Computed properties of CdMgSSe (P-4m2)

CdMgSSe was derived from CdZnSSe (P-4m2; itself made from CdZnSe2 by substitution) by replacing Zn by Mg.

Structure relaxed by r2SCAN in our DFT code. Also run on that structure: G0W0@r2SCAN (VASP). Relaxed separately: PBEsol (our DFT code).

Computing times, on virtual CPUs of a shared Intel Xeon server
Method | k-points | One run
r2SCAN (our DFT code) | 7×7×3 | 2.6 min on 1 CPU
PBEsol (our DFT code) | 7×7×3 | 76 s on 1 CPU
r2SCAN+D4 (our DFT code) | 7×7×3 | 92 s on 1 CPU
TASK (GPAW) | 7×7×3 | not given
HSE06 (our DFT code) | 4×4×2 | 4.5 min on 1 CPU
CAM-B3LYP (VASP) | 4×4×2 | not given
G0W0@r2SCAN (VASP) | 4×4×1 | not given
evGW0@r2SCAN (VASP) | 4×4×1 | not given
One run is the wall time to compute the 8-atom cell from scratch, at fixed geometry with those k-points, plus any analysis of its bands, orbitals and charges, which differs between methods.

The G0W0@r2SCAN gap is rough, as its basis and k-mesh aren't fully converged. The formation energy's elemental references include the S8 molecule.

Band gap (eV): r2SCAN gives 2.25, G0W0@r2SCAN gives 3.15, PBEsol gives 1.64
Formation energy (eV/atom): r2SCAN gives −1.174, PBEsol gives −0.956
Volume per atom (Å³): r2SCAN gives 25.69, PBEsol gives 25.27
Mean static permittivity: r2SCAN gives 7.9, PBEsol gives 8.5
Bulk modulus (GPa): PBEsol gives 54
Harmonic-mean electron mass (m_e): r2SCAN gives 0.196, PBEsol gives 0.162

In r2SCAN the gap is direct; the valence edge is mainly Se p and S p. The self-consistent evGW0@r2SCAN in the program VASP gives a band gap of 3.29 eV. CAM-B3LYP typically makes a semiconductor's gap 2.5 eV too wide. The hybrid CAM-B3LYP in the program VASP disagrees on the band gap, giving 5.39 eV.

At 0 K, r2SCAN finds no imaginary vibration at the zone centre.

The crystal is tetragonal (P-4m2). Its primitive cell in extended XYZ format, in Å:
8
Lattice="4.1875 0 0 0 4.1875 0 0 0 11.72" pbc="T T T"
S 0 2.094 1.303
S 2.094 0 10.417
Mg 2.094 2.094 0
Mg 2.094 2.094 5.86
Se 0 2.094 7.341
Se 2.094 0 4.379
Cd 0 0 8.953
Cd 0 0 2.767